Relaxed structures: Ba2HfZrTe6

Hydrostatic pressure was applied to Ba2HfZrTe6. The atoms and the lattice relaxed at each pressure.

Ba2HfZrTe6 (P-3m1), at 1 GPa, relaxed in PBE (VASP):
{"group": "P-3m1", "cell": {"a": 7.734, "c": 6.565}, "sites": [["Ba", "2d", "1/3", "2/3", 0.7476], ["Hf", "1b", 0, 0, 0.5], ["Te", "6i", 0.1773, 0.3546, 0.2527], ["Zr", "1a", 0, 0, 0]]}

Ba2HfZrTe6 (P-3m1), at 2 GPa, relaxed in PBE (VASP):
{"group": "P-3m1", "cell": {"a": 7.672, "c": 6.502}, "sites": [["Ba", "2d", "1/3", "2/3", 0.7492], ["Hf", "1b", 0, 0, 0.5], ["Te", "6i", 0.1785, 0.3571, 0.2527], ["Zr", "1a", 0, 0, 0]]}

Ba2HfZrTe6 (P-3m1), at 3 GPa, relaxed in PBE (VASP):
{"group": "P-3m1", "cell": {"a": 7.617, "c": 6.446}, "sites": [["Ba", "2d", "1/3", "2/3", 0.7498], ["Hf", "1b", 0, 0, 0.5], ["Te", "6i", 0.1796, 0.3592, 0.2527], ["Zr", "1a", 0, 0, 0]]}
